Relaxed structures: Ba3LaRu2O9

In Ba3LaRu2O9, one O atom in 18 (6-fold site) was replaced by N, S or Cl. All runs used one cell of 30 atoms, in which the atoms and the lattice relaxed.

Ba3LaRu2O9 (P63/mmc), spin-polarized, relaxed in r2SCAN:
{"group": "P6_3/mmc", "cell": {"a": 5.955, "c": 14.94}, "sites": [["Ba", "2b", 0, 0, 0.25], ["Ba", "4f", "1/3", "2/3", 0.1083], ["La", "2a", 0, 0, 0], ["O", "6h", 0.0153, 0.5077, 0.75], ["O", "12k", 0.1791, 0.3583, 0.5963], ["Ru", "4f", "1/3", "2/3", 0.6684]]}

Ba3LaRu2O9 (P63/mmc), spin-polarized, relaxed in PBEsol:
{"group": "P6_3/mmc", "cell": {"a": 5.886, "c": 14.957}, "sites": [["Ba", "2b", 0, 0, 0.25], ["Ba", "4f", "1/3", "2/3", 0.1107], ["La", "2a", 0, 0, 0], ["O", "6h", 0.013, 0.5065, 0.75], ["O", "12k", 0.1781, 0.3562, 0.5968], ["Ru", "4f", "1/3", "2/3", 0.6686]]}

Ba3LaRu2O9 (P63/mmc), spin-polarized, relaxed in r2SCAN+rVV10:
{"group": "P6_3/mmc", "cell": {"a": 5.931, "c": 14.867}, "sites": [["Ba", "2b", 0, 0, 0.25], ["Ba", "4f", "1/3", "2/3", 0.1071], ["La", "2a", 0, 0, 0], ["O", "6h", 0.0135, 0.5067, 0.75], ["O", "12k", 0.1792, 0.3585, 0.596], ["Ru", "4f", "1/3", "2/3", 0.6686]]}

N substituting for O (6-fold site) in Ba3LaRu2O9 (P63/mmc), 1 in 18, spin-polarized, relaxed in r2SCAN:
{"group": "Amm2", "cell": {"a": 15.083, "b": 5.968, "c": 10.307}, "sites": [["Ba", "2a", 0, 0, 0.9995], ["Ba", "2b", 0.5, 0, 0.0026], ["Ba", "4c", 0.1458, 0, 0.3296], ["Ba", "4c", 0.3598, 0, 0.6687], ["La", "4c", 0.2492, 0, 0.9991], ["N", "2a", 0, 0, 0.5206], ["O", "2b", 0.5, 0, 0.491], ["O", "4c", 0.1619, 0, 0.8125], ["O", "4c", 0.3441, 0, 0.1809], ["O", "4d", 0, 0.2339, 0.7487], ["O", "4e", 0.5, 0.2338, 0.2561], ["O", "8f", 0.1515, 0.2353, 0.5855], ["O", "8f", 0.3463, 0.2322, 0.414], ["Ru", "4c", 0.0806, 0, 0.6632], ["Ru", "4c", 0.4151, 0, 0.3351]]}

N substituting for O (6-fold site) in Ba3LaRu2O9 (P63/mmc), 1 in 18, spin-polarized, relaxed in PBEsol (doubtful):
{"group": "Amm2", "cell": {"a": 15.016, "b": 5.901, "c": 10.164}, "sites": [["Ba", "2a", 0, 0, 0.997], ["Ba", "2b", 0.5, 0, 0.0002], ["Ba", "4c", 0.1419, 0, 0.3311], ["Ba", "4c", 0.3585, 0, 0.6687], ["La", "4c", 0.2503, 0, 0.0004], ["N", "2b", 0.5, 0, 0.4814], ["O", "2a", 0, 0, 0.5049], ["O", "4c", 0.1535, 0, 0.8181], ["O", "4c", 0.3364, 0, 0.188], ["O", "4d", 0, 0.2387, 0.746], ["O", "4e", 0.5, 0.2351, 0.2511], ["O", "8f", 0.1509, 0.2323, 0.5856], ["O", "8f", 0.347, 0.2363, 0.4161], ["Ru", "4c", 0.081, 0, 0.6645], ["Ru", "4c", 0.4187, 0, 0.337]]}

N substituting for O (6-fold site) in Ba3LaRu2O9 (P63/mmc), 1 in 18, spin-polarized, relaxed in r2SCAN+rVV10:
{"group": "Amm2", "cell": {"a": 15.026, "b": 5.944, "c": 10.261}, "sites": [["Ba", "2a", 0, 0, 0.9974], ["Ba", "2b", 0.5, 0, 0.0002], ["Ba", "4c", 0.1413, 0, 0.3313], ["Ba", "4c", 0.3532, 0, 0.6701], ["La", "4c", 0.2507, 0, 0.0008], ["N", "2b", 0.5, 0, 0.4804], ["O", "2a", 0, 0, 0.508], ["O", "4c", 0.1562, 0, 0.819], ["O", "4c", 0.3374, 0, 0.1881], ["O", "4d", 0, 0.235, 0.7443], ["O", "4e", 0.5, 0.2349, 0.251], ["O", "8f", 0.1539, 0.2322, 0.5858], ["O", "8f", 0.3483, 0.2352, 0.4147], ["Ru", "4c", 0.0848, 0, 0.6648], ["Ru", "4c", 0.4194, 0, 0.3368]]}

N substituting for O (6-fold site) in Ba3LaRu2O9 (P63/mmc), 1 in 18, spin-polarized, relaxed in PBEsol0:
{"group": "Amm2", "cell": {"a": 14.91, "b": 5.895, "c": 10.167}, "sites": [["Ba", "2a", 0, 0, 0.9963], ["Ba", "2b", 0.5, 0, 0], ["Ba", "4c", 0.1395, 0, 0.3304], ["Ba", "4c", 0.3533, 0, 0.6714], ["La", "4c", 0.2509, 0, 0.0014], ["N", "2b", 0.5, 0, 0.4781], ["O", "2a", 0, 0, 0.5089], ["O", "4c", 0.1564, 0, 0.8177], ["O", "4c", 0.3346, 0, 0.1924], ["O", "4d", 0, 0.2329, 0.7437], ["O", "4e", 0.5, 0.2305, 0.2479], ["O", "8f", 0.153, 0.2316, 0.5847], ["O", "8f", 0.3508, 0.2366, 0.4167], ["Ru", "4c", 0.0845, 0, 0.6642], ["Ru", "4c", 0.42, 0, 0.3365]]}

N substituting for O (6-fold site) in Ba3LaRu2O9 (P63/mmc), 1 in 18, spin-polarized, relaxed in HSE06:
{"group": "Amm2", "cell": {"a": 14.991, "b": 5.963, "c": 10.282}, "sites": [["Ba", "2a", 0, 0, 0.9961], ["Ba", "2b", 0.5, 0, 0.0007], ["Ba", "4c", 0.14, 0, 0.3306], ["Ba", "4c", 0.3525, 0, 0.6717], ["La", "4c", 0.251, 0, 0.0016], ["N", "2b", 0.5, 0, 0.4765], ["O", "2a", 0, 0, 0.51], ["O", "4c", 0.1571, 0, 0.8172], ["O", "4c", 0.334, 0, 0.1926], ["O", "4d", 0, 0.2312, 0.7433], ["O", "4e", 0.5, 0.2285, 0.2477], ["O", "8f", 0.1533, 0.2311, 0.5847], ["O", "8f", 0.3507, 0.2363, 0.4169], ["Ru", "4c", 0.0849, 0, 0.6641], ["Ru", "4c", 0.4198, 0, 0.3364]]}

S substituting for O (6-fold site) in Ba3LaRu2O9 (P63/mmc), 1 in 18, spin-polarized, relaxed in r2SCAN:
{"group": "Amm2", "cell": {"a": 14.744, "b": 5.986, "c": 10.657}, "sites": [["Ba", "2a", 0, 0, 0.0128], ["Ba", "2b", 0.5, 0, 0.9885], ["Ba", "4c", 0.1702, 0, 0.3216], ["Ba", "4c", 0.3518, 0, 0.6637], ["La", "4c", 0.2493, 0, 0.0002], ["O", "2b", 0.5, 0, 0.484], ["O", "4c", 0.1423, 0, 0.8422], ["O", "4c", 0.354, 0, 0.1677], ["O", "4d", 0, 0.2412, 0.7275], ["O", "4e", 0.5, 0.2431, 0.2634], ["O", "8f", 0.1715, 0.2255, 0.6163], ["O", "8f", 0.3383, 0.2272, 0.3967], ["Ru", "4c", 0.085, 0, 0.6752], ["Ru", "4c", 0.4175, 0, 0.3277], ["S", "2a", 0, 0, 0.4843]]}

S substituting for O (6-fold site) in Ba3LaRu2O9 (P63/mmc), 1 in 18, spin-polarized, relaxed in PBEsol:
{"group": "Amm2", "cell": {"a": 14.663, "b": 5.93, "c": 10.531}, "sites": [["Ba", "2a", 0, 0, 0.0147], ["Ba", "2b", 0.5, 0, 0.9874], ["Ba", "4c", 0.1702, 0, 0.3224], ["Ba", "4c", 0.3542, 0, 0.6634], ["La", "4c", 0.2496, 0, 0.0002], ["O", "2b", 0.5, 0, 0.4855], ["O", "4c", 0.1406, 0, 0.8438], ["O", "4c", 0.3546, 0, 0.1668], ["O", "4d", 0, 0.2455, 0.7257], ["O", "4e", 0.5, 0.248, 0.2634], ["O", "8f", 0.1722, 0.2261, 0.6172], ["O", "8f", 0.3379, 0.2289, 0.3956], ["Ru", "4c", 0.0852, 0, 0.6757], ["Ru", "4c", 0.4176, 0, 0.3272], ["S", "2a", 0, 0, 0.484]]}

S substituting for O (6-fold site) in Ba3LaRu2O9 (P63/mmc), 1 in 18, spin-polarized, relaxed in r2SCAN+rVV10:
{"group": "Amm2", "cell": {"a": 14.711, "b": 5.96, "c": 10.595}, "sites": [["Ba", "2a", 0, 0, 0.013], ["Ba", "2b", 0.5, 0, 0.9895], ["Ba", "4c", 0.1704, 0, 0.3224], ["Ba", "4c", 0.352, 0, 0.6635], ["La", "4c", 0.2493, 0, 0.0001], ["O", "2b", 0.5, 0, 0.4849], ["O", "4c", 0.1421, 0, 0.8423], ["O", "4c", 0.354, 0, 0.1673], ["O", "4d", 0, 0.2426, 0.728], ["O", "4e", 0.5, 0.2442, 0.2627], ["O", "8f", 0.1715, 0.2254, 0.616], ["O", "8f", 0.3383, 0.2273, 0.3968], ["Ru", "4c", 0.0849, 0, 0.6752], ["Ru", "4c", 0.4176, 0, 0.3276], ["S", "2a", 0, 0, 0.4833]]}

S substituting for O (6-fold site) in Ba3LaRu2O9 (P63/mmc), 1 in 18, spin-polarized, relaxed in HSE06:
{"group": "Amm2", "cell": {"a": 14.662, "b": 5.966, "c": 10.668}, "sites": [["Ba", "2a", 0, 0, 0.0127], ["Ba", "2b", 0.5, 0, 0.9881], ["Ba", "4c", 0.1717, 0, 0.3212], ["Ba", "4c", 0.3476, 0, 0.6659], ["La", "4c", 0.2492, 0, 0.0003], ["O", "2b", 0.5, 0, 0.4808], ["O", "4c", 0.1408, 0, 0.8426], ["O", "4c", 0.3558, 0, 0.1658], ["O", "4d", 0, 0.2397, 0.7241], ["O", "4e", 0.5, 0.2417, 0.2692], ["O", "8f", 0.1721, 0.2247, 0.6181], ["O", "8f", 0.3364, 0.226, 0.3943], ["Ru", "4c", 0.0844, 0, 0.6753], ["Ru", "4c", 0.4178, 0, 0.3277], ["S", "2a", 0, 0, 0.4847]]}

Cl substituting for O (6-fold site) in Ba3LaRu2O9 (P63/mmc), 1 in 18, spin-polarized, relaxed in r2SCAN:
{"group": "Amm2", "cell": {"a": 14.779, "b": 5.971, "c": 10.639}, "sites": [["Ba", "2a", 0, 0, 0.0208], ["Ba", "2b", 0.5, 0, 0.989], ["Ba", "4c", 0.1749, 0, 0.3194], ["Ba", "4c", 0.356, 0, 0.6619], ["Cl", "2a", 0, 0, 0.477], ["La", "4c", 0.25, 0, 0.9997], ["O", "2b", 0.5, 0, 0.4851], ["O", "4c", 0.1411, 0, 0.8423], ["O", "4c", 0.3508, 0, 0.1684], ["O", "4d", 0, 0.2422, 0.7362], ["O", "4e", 0.5, 0.2416, 0.2584], ["O", "8f", 0.1677, 0.2268, 0.6127], ["O", "8f", 0.3387, 0.228, 0.3975], ["Ru", "4c", 0.0848, 0, 0.68], ["Ru", "4c", 0.4179, 0, 0.3273]]}

Cl substituting for O (6-fold site) in Ba3LaRu2O9 (P63/mmc), 1 in 18, spin-polarized, relaxed in PBEsol:
{"group": "Amm2", "cell": {"a": 14.642, "b": 5.938, "c": 10.533}, "sites": [["Ba", "2a", 0, 0, 0.0188], ["Ba", "2b", 0.5, 0, 0.9867], ["Ba", "4c", 0.1755, 0, 0.32], ["Ba", "4c", 0.3566, 0, 0.6625], ["Cl", "2a", 0, 0, 0.4758], ["La", "4c", 0.2498, 0, 0.0004], ["O", "2b", 0.5, 0, 0.4858], ["O", "4c", 0.138, 0, 0.8454], ["O", "4c", 0.3528, 0, 0.1672], ["O", "4d", 0, 0.2482, 0.2248], ["O", "4e", 0.5, 0.2494, 0.2637], ["O", "8f", 0.1702, 0.2264, 0.6165], ["O", "8f", 0.3371, 0.2296, 0.3955], ["Ru", "4c", 0.0847, 0, 0.681], ["Ru", "4c", 0.4178, 0, 0.3272]]}

Cl substituting for O (6-fold site) in Ba3LaRu2O9 (P63/mmc), 1 in 18, spin-polarized, relaxed in r2SCAN+rVV10:
{"group": "Amm2", "cell": {"a": 14.737, "b": 5.944, "c": 10.582}, "sites": [["Ba", "2a", 0, 0, 0.0203], ["Ba", "2b", 0.5, 0, 0.9893], ["Ba", "4c", 0.1743, 0, 0.3201], ["Ba", "4c", 0.3554, 0, 0.6617], ["Cl", "2a", 0, 0, 0.4768], ["La", "4c", 0.2499, 0, 0.9996], ["O", "2b", 0.5, 0, 0.4858], ["O", "4c", 0.1413, 0, 0.8424], ["O", "4c", 0.351, 0, 0.1681], ["O", "4d", 0, 0.2433, 0.7379], ["O", "4e", 0.5, 0.2429, 0.2578], ["O", "8f", 0.1677, 0.2266, 0.6123], ["O", "8f", 0.3388, 0.2281, 0.3974], ["Ru", "4c", 0.0846, 0, 0.6799], ["Ru", "4c", 0.418, 0, 0.3271]]}

Cl substituting for O (6-fold site) in Ba3LaRu2O9 (P63/mmc), 1 in 18, spin-polarized, relaxed in PBEsol0:
{"group": "Amm2", "cell": {"a": 14.551, "b": 5.886, "c": 10.567}, "sites": [["Ba", "2a", 0, 0, 0.0199], ["Ba", "2b", 0.5, 0, 0.9853], ["Ba", "4c", 0.1708, 0, 0.318], ["Ba", "4c", 0.3483, 0, 0.6638], ["Cl", "2a", 0, 0, 0.4813], ["La", "4c", 0.2489, 0, 0.9992], ["O", "2b", 0.5, 0, 0.4798], ["O", "4c", 0.1414, 0, 0.8431], ["O", "4c", 0.3555, 0, 0.1644], ["O", "4d", 0, 0.2406, 0.7416], ["O", "4e", 0.5, 0.2445, 0.2665], ["O", "8f", 0.1693, 0.2266, 0.6145], ["O", "8f", 0.3366, 0.2265, 0.3924], ["Ru", "4c", 0.084, 0, 0.6806], ["Ru", "4c", 0.4178, 0, 0.3258]]}
